Relaxed structures: Al

Biaxial strain was applied to pure Al in the (110) plane. Positive strain is tensile. The atoms and the rest of the lattice relaxed, so that the only stress is the imposed one.

Al (Fm-3m), -1.2% biaxial strain in the (110) plane, relaxed in PBE (ABINIT):
{"group": "Immm", "cell": {"a": 2.821, "b": 2.903, "c": 3.989}, "sites": [["Al", "2a", 0, 0, 0]]}

Al (Fm-3m), -2.4% biaxial strain in the (110) plane, relaxed in PBE (ABINIT):
{"group": "Immm", "cell": {"a": 2.787, "b": 2.947, "c": 3.941}, "sites": [["Al", "2a", 0, 0, 0]]}

Al (Fm-3m), -3.6% biaxial strain in the (110) plane, relaxed in PBE (ABINIT):
{"group": "Immm", "cell": {"a": 2.752, "b": 2.993, "c": 3.892}, "sites": [["Al", "2a", 0, 0, 0]]}

Al (Fm-3m), -3.6% biaxial strain in the (110) plane, other dimensions held, relaxed in PBE (ABINIT):
{"group": "Immm", "cell": {"a": 2.752, "b": 2.855, "c": 3.892}, "sites": [["Al", "2a", 0, 0, 0]]}
